Pt8GeSi3 (Pm)

This crystal was derived from Ni8GeSi3 (Pm; itself made from Ni2Si by substitution) by replacing Ni by Pt.

Method
Structure relaxed by PBEsol in a DFT program. Relaxed separately: the machine-learned potential PET-OMat-S.

Computing times, on virtual CPUs of a shared Intel Xeon (Granite Rapids) server
Method | k-points | One run
PBEsol | 6×8×4 | 2.7 min on 2 CPUs
r2SCAN | 6×8×4 | 5.2 min on 1 CPU
PET-OMat-S | n/a | under 1 s on 1 CPU
One run is the wall time to compute the 12-atom cell from scratch, at fixed geometry with those k-points, plus any analysis of its bands, orbitals and charges, which differs between methods.

The cell's proportions changed by 34% as it relaxed. The density of states is a broadened average over interpolated bands, and can be 20% or more from the value at the Fermi level itself.

Structure
data_Pt8GeSi3
_symmetry_space_group_name_H-M 'Pm'
_symmetry_Int_Tables_number 6
_cell_length_a 6.484
_cell_length_b 3.63
_cell_length_c 7.492
_cell_angle_alpha 90
_cell_angle_beta 90.45
_cell_angle_gamma 90
loop_
_atom_site_label
_atom_site_fract_x
_atom_site_fract_y
_atom_site_fract_z
Si1 0.7532 0 0.6207
Si2 0.2477 0.5 0.3846
Si3 0.7532 0.5 0.1171
Pt1 0.535 0 0.3561
Pt2 0.4725 0.5 0.6454
Pt3 0.0313 0 0.15
Pt4 0.9504 0.5 0.8413
Pt5 0.6304 0 0.9155
Pt6 0.3795 0.5 0.0987
Pt7 0.127 0 0.5784
Pt8 0.8699 0.5 0.4117
Ge1 0.25 0 0.8807

Properties
Property | Method and value
Formation energy (eV/atom) | PBEsol gives −0.587, PET-OMat-S gives −0.557
Volume per atom (Å³) | PBEsol gives 14.69, PET-OMat-S gives 15.28
Bulk modulus (GPa) | PET-OMat-S gives 172
Density of states within 0.4 eV of E_F (states/eV per atom) | PBEsol gives 0.17

It has no band gap in PBEsol.

Stability
At 0 K, PET-OMat-S finds no imaginary vibration in a supercell of 48 atoms.